Relaxed structures: FePt

In FePt, every Fe atom was replaced by Al, Cu or Ru. Each began in the structure of FePt, and the atoms and the lattice relaxed within its symmetry.

FePt (P4/mmm), spin-polarized, relaxed in AM05 (VASP):
{"group": "P4/mmm", "cell": {"a": 2.681, "c": 3.707}, "sites": [["Fe", "1a", 0, 0, 0], ["Pt", "1d", 0.5, 0.5, 0.5]]}

FePt (P4/mmm), spin-polarized, relaxed in r2SCAN+rVV10 (VASP):
{"group": "P4/mmm", "cell": {"a": 2.725, "c": 3.718}, "sites": [["Fe", "1a", 0, 0, 0], ["Pt", "1d", 0.5, 0.5, 0.5]]}

FePt (P4/mmm), spin-polarized, relaxed in r2SCAN-L (VASP):
{"group": "P4/mmm", "cell": {"a": 2.734, "c": 3.756}, "sites": [["Fe", "1a", 0, 0, 0], ["Pt", "1d", 0.5, 0.5, 0.5]]}

FePt (P4/mmm), spin-polarized, relaxed in HISS (our DFT code):
{"group": "P4/mmm", "cell": {"a": 2.847, "c": 3.619}, "sites": [["Fe", "1a", 0, 0, 0], ["Pt", "1d", 0.5, 0.5, 0.5]]}

AlPt (P4/mmm), relaxed in r2SCAN (our DFT code):
{"group": "P4/mmm", "cell": {"a": 3.051, "c": 3.098}, "sites": [["Al", "1a", 0, 0, 0], ["Pt", "1d", 0.5, 0.5, 0.5]]}

AlPt (P4/mmm), relaxed in AM05 (VASP):
{"group": "P4/mmm", "cell": {"a": 3.039, "c": 3.09}, "sites": [["Al", "1a", 0, 0, 0], ["Pt", "1d", 0.5, 0.5, 0.5]]}

AlPt (P4/mmm), relaxed in r2SCAN+rVV10 (VASP):
{"group": "P4/mmm", "cell": {"a": 3.045, "c": 3.091}, "sites": [["Al", "1a", 0, 0, 0], ["Pt", "1d", 0.5, 0.5, 0.5]]}

AlPt (P4/mmm), relaxed in r2SCAN-L (VASP):
{"group": "P4/mmm", "cell": {"a": 3.061, "c": 3.11}, "sites": [["Al", "1a", 0, 0, 0], ["Pt", "1d", 0.5, 0.5, 0.5]]}

AlPt (P4/mmm), relaxed in HSE06 (our DFT code):
{"group": "P4/mmm", "cell": {"a": 3.114, "c": 2.972}, "sites": [["Al", "1a", 0, 0, 0], ["Pt", "1d", 0.5, 0.5, 0.5]]}

AlPt (P4/mmm), relaxed in HISS (our DFT code):
{"group": "P4/mmm", "cell": {"a": 3.107, "c": 2.96}, "sites": [["Al", "1a", 0, 0, 0], ["Pt", "1d", 0.5, 0.5, 0.5]]}

CuPt (P4/mmm), relaxed in AM05 (VASP):
{"group": "P4/mmm", "cell": {"a": 2.73, "c": 3.543}, "sites": [["Cu", "1a", 0, 0, 0], ["Pt", "1d", 0.5, 0.5, 0.5]]}

CuPt (P4/mmm), relaxed in r2SCAN+rVV10 (VASP):
{"group": "P4/mmm", "cell": {"a": 2.748, "c": 3.547}, "sites": [["Cu", "1a", 0, 0, 0], ["Pt", "1d", 0.5, 0.5, 0.5]]}

CuPt (P4/mmm), relaxed in r2SCAN-L (VASP):
{"group": "P4/mmm", "cell": {"a": 2.775, "c": 3.593}, "sites": [["Cu", "1a", 0, 0, 0], ["Pt", "1d", 0.5, 0.5, 0.5]]}

CuPt (P4/mmm), relaxed in HISS (our DFT code):
{"group": "P4/mmm", "cell": {"a": 2.728, "c": 3.646}, "sites": [["Cu", "1a", 0, 0, 0], ["Pt", "1d", 0.5, 0.5, 0.5]]}

RuPt (P4/mmm), relaxed in AM05 (VASP):
{"group": "P4/mmm", "cell": {"a": 2.694, "c": 3.854}, "sites": [["Pt", "1d", 0.5, 0.5, 0.5], ["Ru", "1a", 0, 0, 0]]}

RuPt (P4/mmm), relaxed in r2SCAN-L (VASP):
{"group": "P4/mmm", "cell": {"a": 2.738, "c": 3.916}, "sites": [["Pt", "1d", 0.5, 0.5, 0.5], ["Ru", "1a", 0, 0, 0]]}

RuPt (P4/mmm), relaxed in HSE06 (our DFT code):
{"group": "P4/mmm", "cell": {"a": 2.696, "c": 3.887}, "sites": [["Pt", "1d", 0.5, 0.5, 0.5], ["Ru", "1a", 0, 0, 0]]}

RuPt (P4/mmm), relaxed in HISS (our DFT code):
{"group": "P4/mmm", "cell": {"a": 2.678, "c": 3.906}, "sites": [["Pt", "1d", 0.5, 0.5, 0.5], ["Ru", "1a", 0, 0, 0]]}

RuPt (P4/mmm), held on the lattice of FePt, relaxed in r2SCAN (our DFT code):
{"group": "P4/mmm", "cell": {"a": 2.73, "c": 3.73}, "sites": [["Pt", "1d", 0.5, 0.5, 0.5], ["Ru", "1a", 0, 0, 0]]}

RuPt (P4/mmm), held on the lattice of FePt, relaxed in PBEsol (our DFT code):
{"group": "P4/mmm", "cell": {"a": 2.688, "c": 3.713}, "sites": [["Pt", "1d", 0.5, 0.5, 0.5], ["Ru", "1a", 0, 0, 0]]}

RuPt (P4/mmm), held on the lattice of FePt, relaxed in AM05 (VASP):
{"group": "P4/mmm", "cell": {"a": 2.681, "c": 3.707}, "sites": [["Pt", "1d", 0.5, 0.5, 0.5], ["Ru", "1a", 0, 0, 0]]}

RuPt (P4/mmm), held on the lattice of FePt, relaxed in r2SCAN+rVV10 (VASP):
{"group": "P4/mmm", "cell": {"a": 2.725, "c": 3.718}, "sites": [["Pt", "1d", 0.5, 0.5, 0.5], ["Ru", "1a", 0, 0, 0]]}

RuPt (P4/mmm), held on the lattice of FePt, relaxed in r2SCAN-L (VASP):
{"group": "P4/mmm", "cell": {"a": 2.734, "c": 3.755}, "sites": [["Pt", "1d", 0.5, 0.5, 0.5], ["Ru", "1a", 0, 0, 0]]}

RuPt (P4/mmm), held on the lattice of FePt, relaxed in HSE06 (our DFT code):
{"group": "P4/mmm", "cell": {"a": 2.752, "c": 3.743}, "sites": [["Pt", "1d", 0.5, 0.5, 0.5], ["Ru", "1a", 0, 0, 0]]}

RuPt (P4/mmm), held on the lattice of FePt, relaxed in HISS (our DFT code):
{"group": "P4/mmm", "cell": {"a": 2.847, "c": 3.619}, "sites": [["Pt", "1d", 0.5, 0.5, 0.5], ["Ru", "1a", 0, 0, 0]]}
